Relaxed structures: Ru4Cu3Al3

Biaxial strain was applied to Ru4Cu3Al3 in the (001) plane. Positive strain is tensile. Indices refer to the conventional cell of the ordered crystal (Cm). The atoms and the rest of the lattice relaxed, so that the only stress is the imposed one.

Ru4Cu3Al3 (Cm), relaxed in PBEsol (VASP):
{"group": "Cm", "cell": {"a": 15.403, "b": 2.845, "c": 6.074, "beta": 102.73}, "sites": [["Al", "2a", 0.0161, 0, 0.4654], ["Al", "2a", 0.2111, 0, 0.0609], ["Al", "2a", 0.2864, 0.5, 0.4375], ["Cu", "2a", 0.1906, 0, 0.6368], ["Cu", "2a", 0.3136, 0.5, 0.871], ["Cu", "2a", 0.4852, 0.5, 0.0273], ["Ru", "2a", 0.083, 0.5, 0.8256], ["Ru", "2a", 0.1177, 0.5, 0.274], ["Ru", "2a", 0.3818, 0, 0.231], ["Ru", "2a", 0.4144, 0, 0.6704]]}

Ru4Cu3Al3 (Cm), -0.8% biaxial strain in the (001) plane, relaxed in r2SCAN (VASP):
{"group": "Cm", "cell": {"a": 15.155, "b": 2.867, "c": 6.132, "beta": 102.43}, "sites": [["Al", "2a", 0.2122, 0, 0.567], ["Al", "2a", 0.2907, 0.5, 0.9358], ["Al", "2a", 0.4857, 0.5, 0.5311], ["Cu", "2a", 0.0129, 0, 0.9759], ["Cu", "2a", 0.1884, 0, 0.1255], ["Cu", "2a", 0.3065, 0.5, 0.3649], ["Ru", "2a", 0.0877, 0.5, 0.326], ["Ru", "2a", 0.1167, 0.5, 0.7724], ["Ru", "2a", 0.3839, 0, 0.7213], ["Ru", "2a", 0.4152, 0, 0.1801]]}

Ru4Cu3Al3 (Cm), -0.8% biaxial strain in the (001) plane, relaxed in PBEsol (VASP):
{"group": "Cm", "cell": {"a": 15.282, "b": 2.821, "c": 6.14, "beta": 102.83}, "sites": [["Al", "2a", 0.0164, 0, 0.4662], ["Al", "2a", 0.2116, 0, 0.0608], ["Al", "2a", 0.2862, 0.5, 0.4373], ["Cu", "2a", 0.1904, 0, 0.6364], ["Cu", "2a", 0.3137, 0.5, 0.8716], ["Cu", "2a", 0.4847, 0.5, 0.0269], ["Ru", "2a", 0.0832, 0.5, 0.8268], ["Ru", "2a", 0.1173, 0.5, 0.2725], ["Ru", "2a", 0.3823, 0, 0.2318], ["Ru", "2a", 0.4141, 0, 0.6698]]}

Ru4Cu3Al3 (Cm), +0.8% biaxial strain in the (001) plane, relaxed in r2SCAN (VASP):
{"group": "Cm", "cell": {"a": 15.4, "b": 2.913, "c": 5.999, "beta": 102.18}, "sites": [["Al", "2a", 0.2115, 0, 0.5665], ["Al", "2a", 0.2916, 0.5, 0.9357], ["Al", "2a", 0.4864, 0.5, 0.5325], ["Cu", "2a", 0.0119, 0, 0.9747], ["Cu", "2a", 0.189, 0, 0.1273], ["Cu", "2a", 0.3064, 0.5, 0.3643], ["Ru", "2a", 0.0869, 0.5, 0.3241], ["Ru", "2a", 0.1176, 0.5, 0.7744], ["Ru", "2a", 0.3831, 0, 0.7185], ["Ru", "2a", 0.4157, 0, 0.1821]]}

Ru4Cu3Al3 (Cm), +0.8% biaxial strain in the (001) plane, relaxed in PBEsol (VASP):
{"group": "Cm", "cell": {"a": 15.529, "b": 2.867, "c": 6.012, "beta": 102.61}, "sites": [["Al", "2a", 0.2132, 0, 0.5624], ["Al", "2a", 0.2894, 0.5, 0.9388], ["Al", "2a", 0.4843, 0.5, 0.5351], ["Cu", "2a", 0.0142, 0, 0.9725], ["Cu", "2a", 0.1866, 0, 0.1295], ["Cu", "2a", 0.3092, 0.5, 0.363], ["Ru", "2a", 0.0853, 0.5, 0.3286], ["Ru", "2a", 0.1186, 0.5, 0.7701], ["Ru", "2a", 0.3819, 0, 0.7244], ["Ru", "2a", 0.4171, 0, 0.1757]]}

Ru4Cu3Al3 (Cm), +1.6% biaxial strain in the (001) plane, relaxed in r2SCAN (VASP):
{"group": "Cm", "cell": {"a": 15.523, "b": 2.936, "c": 5.936, "beta": 102.02}, "sites": [["Al", "2a", 0.2109, 0, 0.5667], ["Al", "2a", 0.2923, 0.5, 0.9352], ["Al", "2a", 0.487, 0.5, 0.5329], ["Cu", "2a", 0.011, 0, 0.9741], ["Cu", "2a", 0.1895, 0, 0.1281], ["Cu", "2a", 0.3062, 0.5, 0.3644], ["Ru", "2a", 0.0865, 0.5, 0.3222], ["Ru", "2a", 0.1179, 0.5, 0.776], ["Ru", "2a", 0.3828, 0, 0.7166], ["Ru", "2a", 0.4157, 0, 0.1838]]}

Ru4Cu3Al3 (Cm), +1.6% biaxial strain in the (001) plane, relaxed in PBEsol (VASP):
{"group": "Cm", "cell": {"a": 15.652, "b": 2.889, "c": 5.95, "beta": 102.45}, "sites": [["Al", "2a", 0.0151, 0, 0.4647], ["Al", "2a", 0.2099, 0, 0.0618], ["Al", "2a", 0.2873, 0.5, 0.4373], ["Cu", "2a", 0.191, 0, 0.6369], ["Cu", "2a", 0.3129, 0.5, 0.8701], ["Cu", "2a", 0.4866, 0.5, 0.0277], ["Ru", "2a", 0.0829, 0.5, 0.8227], ["Ru", "2a", 0.1183, 0.5, 0.2774], ["Ru", "2a", 0.3811, 0, 0.2285], ["Ru", "2a", 0.4149, 0, 0.6728]]}

Ru4Cu3Al3 (Cm), +1.6% biaxial strain in the (001) plane, other dimensions held, relaxed in r2SCAN (VASP):
{"group": "Cm", "cell": {"a": 15.522, "b": 2.936, "c": 6.068, "beta": 102.51}, "sites": [["Al", "2a", 0.2128, 0, 0.5654], ["Al", "2a", 0.291, 0.5, 0.9368], ["Al", "2a", 0.4842, 0.5, 0.5323], ["Cu", "2a", 0.0136, 0, 0.9751], ["Cu", "2a", 0.1871, 0, 0.1276], ["Cu", "2a", 0.3076, 0.5, 0.3632], ["Ru", "2a", 0.0865, 0.5, 0.3299], ["Ru", "2a", 0.1179, 0.5, 0.7696], ["Ru", "2a", 0.3829, 0, 0.7222], ["Ru", "2a", 0.4163, 0, 0.1779]]}

Ru4Cu3Al3 (Cm), +1.6% biaxial strain in the (001) plane, other dimensions held, relaxed in PBEsol (VASP):
{"group": "Cm", "cell": {"a": 15.652, "b": 2.889, "c": 6.079, "beta": 102.94}, "sites": [["Al", "2a", 0.0168, 0, 0.4646], ["Al", "2a", 0.2108, 0, 0.0605], ["Al", "2a", 0.2862, 0.5, 0.4385], ["Cu", "2a", 0.1897, 0, 0.6376], ["Cu", "2a", 0.3148, 0.5, 0.8704], ["Cu", "2a", 0.4848, 0.5, 0.0275], ["Ru", "2a", 0.0823, 0.5, 0.827], ["Ru", "2a", 0.1183, 0.5, 0.273], ["Ru", "2a", 0.3811, 0, 0.233], ["Ru", "2a", 0.4152, 0, 0.6679]]}
